In8AlGaP6Bi4 (C2)

This crystal was derived from In4GaP3Sb2 (Imm2; itself made from InP by substitution) by replacing 50% of the Ga by Al in an ordered pattern, then replacing Sb by Bi.

r2SCAN: meta-GGA DFT (VASP), gave the structure
PBEsol: plane-wave DFT (VASP), relaxed for itself
PET-OMAD-S: machine-learned potential, relaxed for itself

Computing times, on virtual CPUs of a shared Intel Xeon server
Method | k-points | One run
r2SCAN (VASP) | 5×5×5 | 6.1 min on 16 CPUs
PBEsol (VASP) | 5×5×5 | 3.7 min on 12 CPUs
PET-OMAD-S | n/a | under 1 s on 1 CPU
One run is the wall time to compute the 20-atom cell from scratch, at fixed geometry with those k-points, plus any analysis of its bands, orbitals and charges, which differs between methods.

The formation energy's elemental references include orthorhombic P. The density of states is a broadened average over interpolated bands, and can be 20% or more from the value at the Fermi level itself.

The crystal is monoclinic, C2 (No. 5), with a = 6.132 Å, b = 31.009 Å, c = 6.132 Å, β = 90.5°. Its sites are P 4c (0.250, 0.8555, 0.250), 4c (0.250, 0.4475, 1/4), 4c (0.250, 0.0390, 0.250); Al 2b (0, 0.3174, 1/2); Ga 2a (0, 0.8148, 0); In 2a (0, 0.9927, 0), 2b (0, 0.4928, 1/2), 2b (0, 0.0848, 1/2), 2a (0, 0.5846, 0), 2a (0, 0.2039, 0), 2b (0, 0.7040, 1/2), 2a (0, 0.4016, 0), 2b (0, 0.9016, 1/2); Bi 4c (0.250, 0.6449, 0.250), 4c (0.247, 0.2640, 0.253).

At 0 K, PET-OMAD-S finds a vibration that is very soft or unstable.

Property | r2SCAN | PBEsol | PET-OMAD-S
Formation energy (eV/atom) | −0.193 | −0.054 | −0.065
Volume per atom (Å³) | 29.15 | 28.77 | 28.70
Density of states within 0.4 eV of E_F (states/eV per atom) | 0.06 | 0.10 | n/a

It has no band gap in r2SCAN.